Relaxed structures: Mn2Sn

A uniaxial stress strained Mn2Sn along [1-100]. Positive strain is tensile. The atoms and the rest of the lattice relaxed, so that the only stress is the imposed one.

Mn2Sn (P63/mmc), spin-polarized, relaxed in PBE (GPAW) (doubtful):
{"group": "P6_3/mmc", "cell": {"a": 4.495, "c": 5.472}, "sites": [["Mn", "2a", 0, 0, 0], ["Mn", "2d", "1/3", "2/3", 0.75], ["Sn", "2c", "1/3", "2/3", 0.25]]}

Mn2Sn (P63/mmc), -1% uniaxial strain along [1-100], spin-polarized, relaxed in PBE (GPAW):
{"group": "Cmcm", "cell": {"a": 4.521, "b": 7.708, "c": 5.475}, "sites": [["Mn", "4a", 0, 0, 0], ["Mn", "4c", 0, 0.3311, 0.25], ["Sn", "4c", 0, 0.3334, 0.75]]}

Mn2Sn (P63/mmc), -0.5% uniaxial strain along [1-100], spin-polarized, relaxed in PBE (GPAW):
{"group": "Cmcm", "cell": {"a": 4.508, "b": 7.747, "c": 5.474}, "sites": [["Mn", "4a", 0, 0, 0], ["Mn", "4c", 0, 0.3322, 0.25], ["Sn", "4c", 0, 0.3334, 0.75]]}

Mn2Sn (P63/mmc), +0.5% uniaxial strain along [1-100], spin-polarized, relaxed in PBE (GPAW):
{"group": "Cmcm", "cell": {"a": 4.483, "b": 7.825, "c": 5.47}, "sites": [["Mn", "4a", 0, 0, 0], ["Mn", "4c", 0, 0.3346, 0.75], ["Sn", "4c", 0, 0.3332, 0.25]]}

Mn2Sn (P63/mmc), +1% uniaxial strain along [1-100], spin-polarized, relaxed in PBE (GPAW) (doubtful):
{"group": "Cmcm", "cell": {"a": 4.47, "b": 7.864, "c": 5.469}, "sites": [["Mn", "4a", 0, 0, 0], ["Mn", "4c", 0, 0.3359, 0.75], ["Sn", "4c", 0, 0.333, 0.25]]}

Mn2Sn (P63/mmc), +1% uniaxial strain along [1-100], other dimensions held, spin-polarized, relaxed in PBE (GPAW):
{"group": "Cmcm", "cell": {"a": 4.495, "b": 7.864, "c": 5.472}, "sites": [["Mn", "4a", 0, 0, 0], ["Mn", "4c", 0, 0.3349, 0.75], ["Sn", "4c", 0, 0.3332, 0.25]]}
